Relaxed structures: ZnHgS2

In ZnHgS2, a fraction x of the Hg atoms was replaced by Cd. Every composition used one cell of 12 atoms with 3 of these sites, and the atoms and the lattice relaxed.

ZnHgS2 (Cm), relaxed in r2SCAN (VASP):
{"group": "Cm", "cell": {"a": 6.909, "b": 11.983, "c": 6.544, "beta": 90.03}, "sites": [["Hg", "2a", 0.3239, 0, 0.5015], ["Hg", "4b", 0.0042, 0.3287, 0.9958], ["S", "2a", 0.3119, 0, 0.1086], ["S", "2a", 0.4744, 0.5, 0.6423], ["S", "4b", 0.0123, 0.3215, 0.6055], ["S", "4b", 0.3448, 0.3452, 0.1449], ["Zn", "2a", 0.4924, 0.5, 0.0012], ["Zn", "4b", 0.3374, 0.3372, 0.5021]]}

Zn3CdHg2S6 (P1), relaxed in PBE (VASP):
12
Lattice="0.0026 -6.9831 -0.0008 -6.0446 3.4938 0.0027 0.0025 -0.0007 -6.5937" pbc="T T T"
Hg -2.008 -1.228 -6.577
Cd -4.072 2.353 -6.582
S -5.892 -1.073 -4.22
S -2.016 -1.323 -3.992
S -4.175 2.413 -4.02
Hg -1.966 -5.78 -3.31
Zn -4.071 -2.304 -3.302
Zn -6.041 1.122 -3.302
S -4.166 -2.265 -0.938
S -6.023 1.011 -0.938
S -1.896 -5.739 -0.713
Zn -6.001 -1.141 -0.005

Zn3Cd2HgS6 (P1), relaxed in PBE (VASP):
12
Lattice="0.0021 -6.9729 0.0011 -6.0386 3.4883 -0.0011 -0.0006 0.001 -6.5769" pbc="T T T"
Hg -4.069 -4.618 -6.559
Cd -2.011 -1.209 -6.565
S -5.905 -1.084 -4.204
S -2.014 -1.309 -4.004
S -4.153 2.396 -3.977
Cd -1.965 -5.79 -3.304
Zn -0.004 -2.371 -3.299
Zn -4.064 -2.297 -3.299
S -0.013 -2.475 -0.933
S -4.145 -2.23 -0.934
S -1.878 -5.751 -0.736
Zn -5.998 -1.138 -0.002

ZnCdS2 (Cm), relaxed in r2SCAN (VASP):
{"group": "Cm", "cell": {"a": 6.898, "b": 11.952, "c": 6.496, "beta": 90.03}, "sites": [["Cd", "2a", 0.0062, 0, 0.4975], ["Cd", "4b", 0.3304, 0.3297, 0.0014], ["S", "2a", 0.021, 0, 0.8901], ["S", "2a", 0.3553, 0, 0.3606], ["S", "4b", 0.3214, 0.3223, 0.3928], ["S", "4b", 0.4904, 0.1561, 0.8585], ["Zn", "2a", 0.3416, 0, 0.9988], ["Zn", "4b", 0.4957, 0.1628, 0.4987]]}

ZnCdS2 (Cm), relaxed in PBE (VASP):
{"group": "Cm", "cell": {"a": 6.963, "b": 12.065, "c": 6.558, "beta": 90.01}, "sites": [["Cd", "2a", 0.0067, 0, 0.4976], ["Cd", "4b", 0.3299, 0.3299, 0.001], ["S", "2a", 0.0196, 0, 0.8892], ["S", "2a", 0.3552, 0, 0.3617], ["S", "4b", 0.3225, 0.3229, 0.3918], ["S", "4b", 0.4901, 0.1564, 0.8594], ["Zn", "2a", 0.3398, 0, 0.9994], ["Zn", "4b", 0.4968, 0.1635, 0.4989]]}
